Relaxed structures: LaAuAl3

Films of LaAuAl3 with (100) faces were cut to different thicknesses. Each has the bulk's composition, and bare surfaces. Indices refer to the conventional cell of the ordered crystal (I4mm). The in-plane lattice was held at the bulk's, and all atoms relaxed.

The (100) surface of LaAuAl3 (I4mm), 4.4 Å film, relaxed in PBE (Quantum ESPRESSO):
10
Lattice="10.9385 0 0 0 4.3878 0 0 0 15.1946" pbc="T T F"
Al 8.134 0 6.434
Al 9.702 2.194 6.441
Al 2.822 0 6.501
Au 1.385 2.194 6.493
La 5.478 2.194 6.749
La 0.009 0 8.446
Au 6.855 0 8.701
Al 8.291 2.194 8.693
Al 4.233 0 8.754
Al 2.665 2.194 8.76

The (100) surface of LaAuAl3 (I4mm), 6.6 Å film, relaxed in PBE (Quantum ESPRESSO):
15
Lattice="10.9385 0 0 0 4.3878 0 0 0 17.3892" pbc="T T F"
Al 8.109 0 6.362
Al 9.635 2.194 6.392
La 5.558 2.194 6.537
Al 2.731 0 6.661
Au 1.292 2.194 6.684
Al 4.465 0 8.695
Au 6.947 0 8.695
La 10.745 0 8.695
Al 2.953 2.194 8.695
Al 8.271 2.194 8.695
Al 2.731 0 10.728
Au 1.292 2.194 10.706
La 5.558 2.194 10.852
Al 8.109 0 11.027
Al 9.635 2.194 10.998

The (100) surface of LaAuAl3 (I4mm), 8.8 Å film, relaxed in PBE (Quantum ESPRESSO):
20
Lattice="10.9385 0 0 0 4.3878 0 0 0 19.5838" pbc="T T F"
Al 9.632 2.194 6.37
Al 2.803 0 6.494
Al 8.093 0 6.466
Au 1.327 2.194 6.545
La 5.482 2.194 6.579
La 10.84 0 8.588
Al 2.83 2.194 8.647
Al 4.372 0 8.703
Al 8.252 2.194 8.703
Au 6.881 0 8.785
Au 1.412 2.194 10.799
Al 2.782 0 10.881
Al 8.299 0 10.937
Al 9.841 2.194 10.881
La 5.371 2.194 10.995
La 0.013 0 13.004
Au 6.796 0 13.039
Al 2.624 2.194 13.118
Al 8.272 2.194 13.09
Al 4.163 0 13.214
